C24F16N2 (P21/c)

C24F16N2 was built from C24H16N2 (P21/c) by replacing H by F.

Method
Structure relaxed by r2SCAN+D3(BJ) in our DFT code. Also run on that structure: the hybrid HSE06+D3(BJ) (our DFT code).

Computing times, on virtual CPUs of a shared Intel Xeon server
Method | k-points | One run
r2SCAN+D3(BJ) (our DFT code) | 1×3×3 | 59 s on 8 CPUs
r2SCAN+D3(BJ) (VASP) | 1×3×3 | not given
r2SCAN+rVV10 (our DFT code) | 1×3×3 | 44 s on 4 CPUs
DD-r2SCANH (our DFT code) | 1×2×2 | 2.4 min on 8 CPUs
HSE06+D3(BJ) (our DFT code) | 1×3×3 | 1.8 min on 8 CPUs
One run is the wall time to compute the 84-atom cell from scratch, at fixed geometry with those k-points, plus any analysis of its bands, orbitals and charges, which differs between methods. One run of DD-r2SCANH (our DFT code) leaves out the run for its permittivity. Semilocal runs correct the energies, forces and stresses of HSE06+D3(BJ) (our DFT code) for a coarse k-mesh, and a single run's time leaves them out.

The formation energy's elemental references include diamond-cubic C. The HSE06+D3(BJ) k-mesh is coarse, which can put its gap about 0.05 eV off.

Structure
data_C24F16N2
_symmetry_space_group_name_H-M 'P21/c'
_symmetry_Int_Tables_number 14
_cell_length_a 17.164
_cell_length_b 6.994
_cell_length_c 8.217
_cell_angle_alpha 90
_cell_angle_beta 92.32
_cell_angle_gamma 90
loop_
_atom_site_label
_atom_site_fract_x
_atom_site_fract_y
_atom_site_fract_z
F1 0.059 0.9596 0.1143
F2 0.0132 0.3321 0.0985
F3 0.1021 0.5969 0.2642
F4 0.2359 0.4879 0.4212
F5 0.3592 0.3304 0.2994
F6 0.3481 0.8303 0.146
F7 0.2186 0.655 0.0486
F8 0.5042 0.3428 0.3441
C1 0.1024 0.0918 0.1914
C2 0.0773 0.281 0.1823
C3 0.1232 0.4162 0.2634
C4 0.1924 0.3573 0.3432
C5 0.2132 0.1652 0.342
C6 0.2864 0.0917 0.4174
C7 0.3576 0.1728 0.3911
C8 0.4296 0.0915 0.4464
C9 0.4275 0.5893 0.0304
C10 0.3535 0.6691 0.0604
C11 0.2863 0.5806 0.0083
C12 0.502 0.174 0.4202
N1 0.1662 0.0361 0.2669

Properties
Property | Method and value
Band gap (eV) | r2SCAN+D3(BJ) gives 1.88, HSE06+D3(BJ) gives 2.48
Formation energy (eV/atom) | r2SCAN+D3(BJ) gives −0.714
Volume per atom (Å³) | r2SCAN+D3(BJ) gives 11.73
Harmonic-mean electron mass (m_e) | r2SCAN+D3(BJ) gives 6.934, HSE06+D3(BJ) gives 6.761

In r2SCAN+D3(BJ) the gap is direct; the valence edge is mainly C p; the conduction edge is mainly C p. The hybrid DD-r2SCANH in our DFT code disagrees on the band gap, giving 3.76 eV.

Stability
At 0 K, the machine-learned potential SevenNet-l3i5+D3(BJ) finds no imaginary vibration at the zone centre.